Relaxed structures: In4SbAs3

In In4SbAs3, every In atom was replaced by Al or Ga. Each began in the structure of In4SbAs3, and the atoms and the lattice relaxed within its symmetry.

In4SbAs3 (P-43m), relaxed in PBEsol+D3(BJ) (VASP):
{"group": "P-43m", "cell": {"a": 6.136}, "sites": [["As", "3c", 0, 0.5, 0.5], ["In", "4e", 0.2583, 0.2583, 0.2583], ["Sb", "1a", 0, 0, 0]]}

In4SbAs3 (P-43m), relaxed in MS2 (GPAW):
{"group": "P-43m", "cell": {"a": 6.192}, "sites": [["As", "3c", 0, 0.5, 0.5], ["In", "4e", 0.2579, 0.2579, 0.2579], ["Sb", "1a", 0, 0, 0]]}

Al4SbAs3 (P-43m), relaxed in PBEsol+D3(BJ) (VASP):
{"group": "P-43m", "cell": {"a": 5.75}, "sites": [["Al", "4e", 0.2595, 0.2595, 0.2595], ["As", "3c", 0, 0.5, 0.5], ["Sb", "1a", 0, 0, 0]]}

Ga4SbAs3 (P-43m), relaxed in PBEsol+D3(BJ) (VASP):
{"group": "P-43m", "cell": {"a": 5.718}, "sites": [["As", "3c", 0, 0.5, 0.5], ["Ga", "4e", 0.2585, 0.2585, 0.2585], ["Sb", "1a", 0, 0, 0]]}

Ga4SbAs3 (P-43m), relaxed in MS2 (GPAW):
{"group": "P-43m", "cell": {"a": 5.794}, "sites": [["As", "3c", 0, 0.5, 0.5], ["Ga", "4e", 0.2578, 0.2578, 0.2578], ["Sb", "1a", 0, 0, 0]]}

Ga4SbAs3 (P-43m), held on the lattice of In4SbAs3, relaxed in r2SCAN (VASP):
{"group": "P-43m", "cell": {"a": 6.226}, "sites": [["As", "3c", 0, 0.5, 0.5], ["Ga", "4e", 0.2572, 0.2572, 0.2572], ["Sb", "1a", 0, 0, 0]]}

Ga4SbAs3 (P-43m), held on the lattice of In4SbAs3, relaxed in PBEsol+D3(BJ) (VASP):
{"group": "P-43m", "cell": {"a": 6.136}, "sites": [["As", "3c", 0, 0.5, 0.5], ["Ga", "4e", 0.2574, 0.2574, 0.2574], ["Sb", "1a", 0, 0, 0]]}

Ga4SbAs3 (P-43m), held on the lattice of In4SbAs3, relaxed in MS2 (GPAW):
{"group": "P-43m", "cell": {"a": 6.192}, "sites": [["As", "3c", 0, 0.5, 0.5], ["Ga", "4e", 0.257, 0.257, 0.257], ["Sb", "1a", 0, 0, 0]]}
